Fe3Co4Cu (P4/mmm)

This crystal was built from Fe3Rh4Cu (P4/mmm) by replacing Rh by Co.

How was it computed?
VASP relaxed the cell in PBEsol, with PBE PAW potentials (Fe, Co, Cu), a 500 eV cutoff, Gaussian smearing of 0.1 eV. A copy was also relaxed with the machine-learned potential PET-OMat-S.

Computing times, on virtual CPUs of a shared Intel Xeon server
Method | k-points | One run
PBEsol (VASP) | 8×8×6 | not given
TASK (VASP) | 8×8×6 | not given
r2SCAN (VASP) | 8×8×6 | not given
PET-OMat-S | n/a | under 1 s on 1 CPU
PBEsol+DMFT (w2dynamics) | 10×10×8 | 7.7 min on 16 CPUs
One run is the wall time to compute the 8-atom cell from scratch, at fixed geometry with those k-points, plus any analysis of its bands, orbitals and charges, which differs between methods. DMFT's k-points and times are for primitive cells, which can have fewer atoms, and one run covers its bands and all the iterations of its loop.

In a related crystal, the magnetocrystalline anisotropy (positive for an easy axis) still moved with levels on about a quarter more k-points along each axis than its usual fine mesh. The anisotropy is the energy with the spins across an axis, as a mean over such directions, less that with them along it. Here that axis is the crystal's main axis of symmetry. It is the spin-orbit part alone, with no dipolar or shape energy, for a perfectly ordered crystal at 0 K, from the magnetic force theorem on a finer k-mesh than the one listed (in the first method, 16×16×12). In tests on 17 metals, PBEsol gave the measured sign for 16, but came within a factor of two for only 10. The spins were started parallel, and another order may lie lower.

What does the calculation predict?
Property | PBEsol | PET-OMat-S
Formation energy (eV/atom) | 0.033 | −0.001
Spin moment per atom (μB) | 1.79 | n/a
Volume per atom (Å³) | 10.90 | 11.38
Magnetocrystalline anisotropy (positive for an easy axis), in meV/atom | −0.044 | n/a

It has no band gap in PBEsol, and the states at the Fermi level are mainly Co d and Fe d. Dynamical mean-field theory (PBEsol+DMFT in w2dynamics; U = 7.3 eV and J = 0.88 eV on Co d; U = 6.6 eV and J = 0.82 eV on Fe d) describes the paramagnet at 600 K. Such results depend on U and J. The paramagnet is a bad metal, in which d electrons of Fe scatter too strongly to form quasiparticles, so it has no mass enhancement. It has unscreened d moments of up to 2.4 μB.

What is known of its stability?
At 0 K, PET-OMat-S finds no imaginary vibration in a supercell of 64 atoms. In PBEsol it is unstable against its elements.

Where are the atoms?
The crystal is tetragonal (P4/mmm). Its primitive cell in fractional coordinates:
a, b, c = 3.95, 3.95, 5.589 Å; α, β, γ = 90°, 90°, 90°
Fe 0 0 0
Fe 0 0 0.5
Fe 0.5 0.5 0
Cu 0.5 0.5 0.5
Co 0 0.5 0.2431
Co 0 0.5 0.7569
Co 0.5 0 0.2431
Co 0.5 0 0.7569